Computed properties of SbGa2N2P (Cm)

This crystal was built from InGa2N2P (Cm; itself made from GaN by substitution) by replacing In by Sb.

We optimised the atoms and lattice with plane-wave PBEsol in VASP, keeping the symmetry. We then ran SCAN (VASP) and PBE (GPAW) on the result. For comparison we relaxed it with the machine-learned potential PET-MAD-S 1.6.

Computing times, on virtual CPUs of a shared server
Method | k-points | One run
PBEsol (VASP) | 9×9×4 | not given
PBE (GPAW) | 9×9×4 | 11 min on 6 CPUs
SCAN (VASP) | 9×9×4 | not given
PET-MAD-S 1.6 | n/a | under 1 s on 1 CPU
One run is the wall time to compute the 12-atom cell from scratch, at fixed geometry with those k-points, plus any analysis of its bands, orbitals and charges, which differs between methods.

The formation energy's elemental references include orthorhombic P.

The crystal is monoclinic (Cm). Its primitive cell in extended XYZ format, in Å:
12
Lattice="-3.4588 0 0 1.7294 6.3418 -0.4543 0 -1.6478 -8.9455" pbc="T T T"
N 0 2.637 -0.813
N 0 6.127 -1.5
N 0 1.725 -5.263
N -1.729 -0.09 -7.309
P -1.729 3.255 -7.627
P -1.729 4.318 -3.647
Ga -1.729 1.215 -8.743
Ga 0 4.433 -8.506
Ga 0 4.1 -2.197
Ga -1.729 2.622 -5.261
Sb 0 0.738 -2.038
Sb 0 -0.159 -5.957

Sb has 3 N at 2.01 to 2.26 Å.

At 0 K, PET-MAD-S 1.6 finds no imaginary vibration in a supercell of 24 atoms.

Property | Method and value
Band gap (eV) | PBEsol gives 0.18, SCAN gives 0.44, PBE gives 0.28
Formation energy (eV/atom) | PBEsol gives −0.046, PET-MAD-S 1.6 gives −0.067
Volume per atom (Å³) | PBEsol gives 16.57, PET-MAD-S 1.6 gives 16.83
Bulk modulus (GPa) | PET-MAD-S 1.6 gives 77

The PBEsol gap is so narrow that the bands may be crossed or inverted.